Relaxed structures: Ba2ThCu2Se5

One point defect at a time was put into Ba2ThCu2Se5: Cu vacancy; Cu-on-Se antisite (site 1 of 3); Th interstitial. The perfect cell has 30 atoms. Its lattice was held, and the atoms relaxed.

Ba2ThCu2Se5 (C2/m), relaxed in r2SCAN:
{"group": "C2/m", "cell": {"a": 14.182, "b": 4.281, "c": 9.806, "beta": 115.49}, "sites": [["Ba", "4i", 0.1748, 0, 0.6912], ["Cu", "4i", 0.0517, 0.5, 0.292], ["Se", "2d", 0, 0.5, 0.5], ["Se", "4i", 0.1174, 0.5, 0.9339], ["Se", "4i", 0.1482, 0, 0.3141], ["Th", "2a", 0, 0, 0]]}

Ba2ThCu2Se5 (C2/m), relaxed in PBEsol:
{"group": "C2/m", "cell": {"a": 13.945, "b": 4.214, "c": 9.63, "beta": 115.49}, "sites": [["Ba", "4i", 0.1751, 0, 0.6926], ["Cu", "4i", 0.0516, 0.5, 0.2892], ["Se", "2d", 0, 0.5, 0.5], ["Se", "4i", 0.1202, 0.5, 0.9347], ["Se", "4i", 0.1497, 0, 0.3179], ["Th", "2a", 0, 0, 0]]}

Ba2ThCu2Se5 (C2/m), relaxed in r2SCAN+D3(BJ):
{"group": "C2/m", "cell": {"a": 14.068, "b": 4.254, "c": 9.735, "beta": 115.66}, "sites": [["Ba", "4i", 0.1751, 0, 0.6928], ["Cu", "4i", 0.052, 0.5, 0.2919], ["Se", "2d", 0, 0.5, 0.5], ["Se", "4i", 0.1191, 0.5, 0.9346], ["Se", "4i", 0.1492, 0, 0.3163], ["Th", "2a", 0, 0, 0]]}

A neutral Cu vacancy in Ba2ThCu2Se5 (C2/m), 30-atom cell, relaxed in r2SCAN:
29
Lattice="7.0908 -6.4216 0.0241 7.0908 6.4216 0.0241 -4.2501 0 8.8368" pbc="T T T"
Se 5.163 -4.284 0.615
Se 5.172 0 0.562
Se 5.163 4.284 0.615
Cu 6.599 -4.281 2.64
Cu 6.599 4.281 2.64
Cu 6.529 0 2.678
Ba 10.364 0 2.708
Ba 3.305 -2.148 2.769
Se 7.824 -2.139 2.794
Se 0.768 0 2.789
Ba 3.305 2.148 2.769
Se 7.824 2.139 2.794
Se 4.982 -4.321 4.45
Se 4.936 0 4.436
Se 4.982 4.321 4.45
Se 2.06 -2.274 6.064
Ba -0.339 0 6.113
Se 9.163 0 6.084
Se 2.06 2.274 6.064
Cu 3.333 -4.325 6.247
Ba 6.586 -2.111 6.171
Ba 6.586 2.111 6.171
Cu 3.333 4.325 6.247
Se 4.798 -4.303 8.273
Se 4.797 0 8.347
Se 4.798 4.303 8.273
Th 2.86 -2.134 8.806
Th -4.246 0 8.827
Th 2.86 2.134 8.806

A neutral Cu vacancy in Ba2ThCu2Se5 (C2/m), 30-atom cell, relaxed in PBEsol:
29
Lattice="6.9723 -6.3215 0.0259 6.9723 6.3215 0.0259 -4.1763 0 8.6772" pbc="T T T"
Se 5.037 -4.216 0.593
Se 5.05 0 0.558
Se 5.037 4.216 0.593
Cu 6.493 -4.216 2.559
Cu 6.41 0 2.619
Cu 6.493 4.216 2.559
Ba 3.249 -2.115 2.702
Ba 10.19 0 2.653
Ba 3.249 2.115 2.702
Se 7.697 -2.102 2.788
Se 0.761 0 2.769
Se 7.697 2.102 2.788
Se 4.9 -4.252 4.369
Se 4.83 0 4.382
Se 4.9 4.252 4.369
Se 2.046 -2.209 5.926
Se 9.009 0 5.942
Se 2.046 2.209 5.926
Ba -0.343 0 6.019
Ba 6.492 -2.085 6.065
Ba 6.492 2.085 6.065
Cu 3.278 -4.252 6.169
Cu 3.278 4.252 6.169
Se 4.758 -4.237 8.134
Se 4.758 4.237 8.134
Se 4.738 0 8.188
Th 2.816 -2.103 8.661
Th 9.771 0 8.718
Th 2.816 2.103 8.661

A neutral Cu vacancy in Ba2ThCu2Se5 (C2/m), 30-atom cell, relaxed in r2SCAN+D3(BJ):
29
Lattice="7.0342 -6.3815 0.0123 7.0342 6.3815 0.0123 -4.2306 0 8.7672" pbc="T T T"
Se 5.111 0 0.55
Se 5.101 -4.255 0.592
Se 5.101 4.255 0.592
Cu 6.547 -4.254 2.602
Cu 6.547 4.254 2.602
Ba 3.276 -2.134 2.723
Cu 6.47 0 2.656
Ba 10.28 0 2.66
Ba 3.276 2.134 2.723
Se 7.76 -2.123 2.779
Se 0.761 0 2.781
Se 7.76 2.123 2.779
Se 4.935 -4.293 4.401
Se 4.873 0 4.406
Se 4.935 4.293 4.401
Se 2.041 -2.242 5.988
Se 9.076 0 5.994
Se 2.041 2.242 5.988
Ba 6.525 -2.1 6.116
Ba -0.352 0 6.075
Ba 6.525 2.1 6.116
Cu 3.293 -4.294 6.187
Cu 3.293 4.294 6.187
Se 4.765 -4.277 8.2
Se 4.765 4.277 8.2
Se 4.76 0 8.264
Th 2.824 -2.119 8.726
Th 2.824 2.119 8.726
Th 9.84 0 8.78

A neutral Cu-on-Se antisite (site 1 of 3) in Ba2ThCu2Se5 (C2/m), 30-atom cell, spin-polarized, relaxed in r2SCAN:
{"group": "C2/m", "cell": {"a": 14.182, "b": 12.843, "c": 9.806, "beta": 115.49}, "sites": [["Ba", "4i", 0.1732, 0, 0.6942], ["Ba", "8j", 0.1784, 0.3325, 0.6946], ["Cu", "2d", 0, 0.5, 0.5], ["Cu", "4i", 0.0548, 0.5, 0.301], ["Cu", "8j", 0.0515, 0.167, 0.2916], ["Se", "4h", 0, 0.1699, 0.5], ["Se", "4i", 0.1147, 0.5, 0.922], ["Se", "4i", 0.1471, 0, 0.3151], ["Se", "8j", 0.1181, 0.1673, 0.9334], ["Se", "8j", 0.1474, 0.3347, 0.3169], ["Th", "2a", 0, 0, 0], ["Th", "4g", 0, 0.334, 0]]}

A neutral Cu-on-Se antisite (site 1 of 3) in Ba2ThCu2Se5 (C2/m), 30-atom cell, spin-polarized, relaxed in PBEsol:
{"group": "C2/m", "cell": {"a": 13.945, "b": 12.643, "c": 9.63, "beta": 115.49}, "sites": [["Ba", "4i", 0.1732, 0, 0.6961], ["Ba", "8j", 0.1795, 0.3316, 0.6992], ["Cu", "2d", 0, 0.5, 0.5], ["Cu", "4i", 0.0537, 0.5, 0.2936], ["Cu", "8j", 0.0518, 0.1669, 0.2892], ["Se", "4h", 0, 0.1702, 0.5], ["Se", "4i", 0.1193, 0.5, 0.9227], ["Se", "4i", 0.1492, 0, 0.3191], ["Se", "8j", 0.1204, 0.1676, 0.9334], ["Se", "8j", 0.1481, 0.3353, 0.3222], ["Th", "2a", 0, 0, 0], ["Th", "4g", 0, 0.3345, 0]]}

A neutral Cu-on-Se antisite (site 1 of 3) in Ba2ThCu2Se5 (C2/m), 30-atom cell, spin-polarized, relaxed in r2SCAN+D3(BJ):
{"group": "C2/m", "cell": {"a": 14.068, "b": 12.763, "c": 9.735, "beta": 115.66}, "sites": [["Ba", "4i", 0.1737, 0, 0.6964], ["Ba", "8j", 0.1786, 0.3325, 0.696], ["Cu", "2d", 0, 0.5, 0.5], ["Cu", "4i", 0.0548, 0.5, 0.3002], ["Cu", "8j", 0.052, 0.1671, 0.2918], ["Se", "4h", 0, 0.1697, 0.5], ["Se", "4i", 0.1168, 0.5, 0.9225], ["Se", "4i", 0.1482, 0, 0.3174], ["Se", "8j", 0.1195, 0.1675, 0.9341], ["Se", "8j", 0.1484, 0.335, 0.3193], ["Th", "2a", 0, 0, 0], ["Th", "4g", 0, 0.3343, 0]]}

A neutral Th interstitial in Ba2ThCu2Se5 (C2/m), 30-atom cell, relaxed in r2SCAN:
31
Lattice="7.0908 -6.4216 0.0241 7.0908 6.4216 0.0241 -4.2501 0 8.8368" pbc="T T T"
Se 4.679 -4.268 0.257
Se 5.037 0.107 0.578
Se 5.219 4.558 0.674
Cu 7.761 -4.287 1.662
Th 5.574 -5.803 2.457
Ba 3.465 -2.178 2.646
Cu 6.357 0.12 2.581
Cu 6.749 4.247 2.572
Ba 3.613 2.238 2.747
Ba 9.567 -0.253 2.795
Se 1.18 -0.134 2.81
Se 7.776 2.172 2.764
Se 7.355 -2.22 2.894
Se 5.029 4.673 4.312
Se 4.915 0.021 4.507
Se 4.918 -4.181 4.641
Se 1.989 -2.077 5.992
Se 9.116 0.055 5.998
Se 2.043 2.227 5.953
Ba 6.593 2.234 6.04
Cu 3.322 4.322 6.106
Cu 3.235 -4.185 6.331
Ba 6.6 -1.992 6.323
Cu 3.217 0.054 6.283
Ba -0.454 0.101 6.41
Se 4.862 4.196 8.034
Se 4.905 -4.054 8.263
Se 4.57 -0.034 8.317
Th -3.976 0.028 8.591
Th 2.801 2.272 8.75
Th 2.591 -2.237 8.812

A neutral Th interstitial in Ba2ThCu2Se5 (C2/m), 30-atom cell, relaxed in PBEsol:
31
Lattice="6.9723 -6.3215 0.0259 6.9723 6.3215 0.0259 -4.1763 0 8.6772" pbc="T T T"
Se 4.637 -4.271 0.205
Se 4.907 0.125 0.569
Se 5.075 4.503 0.697
Cu 7.706 -4.205 1.618
Th 5.489 -5.661 2.469
Ba 3.418 -2.159 2.53
Cu 6.272 0.152 2.509
Cu 6.684 4.21 2.494
Ba 9.395 -0.344 2.702
Se 7.694 2.135 2.733
Ba 3.598 2.199 2.728
Se 1.191 -0.102 2.79
Se 7.099 -2.216 2.86
Se 4.977 4.625 4.248
Se 4.839 -0.035 4.424
Se 4.796 -4.091 4.618
Se 1.935 -2.027 5.829
Se 2.013 2.198 5.799
Se 8.965 0.034 5.86
Ba 6.479 2.188 5.914
Cu 3.275 4.257 6.019
Cu 3.149 0.059 6.18
Cu 3.121 -4.123 6.284
Ba 6.497 -1.968 6.251
Ba -0.445 0.116 6.313
Se 4.828 4.134 7.904
Se 4.831 -4.002 8.142
Se 4.54 -0.021 8.158
Th -3.943 0.011 8.44
Th 2.537 -2.171 8.631
Th 2.751 2.236 8.592

A neutral Th interstitial in Ba2ThCu2Se5 (C2/m), 30-atom cell, relaxed in r2SCAN+D3(BJ):
31
Lattice="7.0342 -6.3815 0.0123 7.0342 6.3815 0.0123 -4.2306 0 8.7672" pbc="T T T"
Se 4.642 -4.265 0.234
Se 4.984 0.11 0.564
Se 5.153 4.53 0.666
Cu 7.719 -4.259 1.637
Th 5.533 -5.758 2.45
Cu 6.314 0.127 2.549
Cu 6.713 4.232 2.539
Ba 3.435 -2.173 2.581
Ba 9.492 -0.273 2.731
Ba 3.589 2.231 2.719
Se 7.73 2.16 2.738
Se 1.187 -0.12 2.801
Se 7.275 -2.219 2.876
Se 4.994 4.646 4.275
Se 4.864 0.002 4.455
Se 4.848 -4.145 4.605
Se 1.947 -2.059 5.914
Se 9.029 0.05 5.912
Se 2.011 2.217 5.873
Ba 6.523 2.215 5.969
Cu 3.284 4.297 6.047
Cu 3.169 0.055 6.214
Cu 3.175 -4.158 6.287
Ba 6.537 -1.982 6.27
Ba -0.466 0.109 6.366
Se 4.827 4.175 7.967
Se 4.867 -4.03 8.201
Se 4.535 -0.034 8.234
Th -3.973 0.028 8.527
Th 2.551 -2.223 8.726
Th 2.763 2.259 8.666
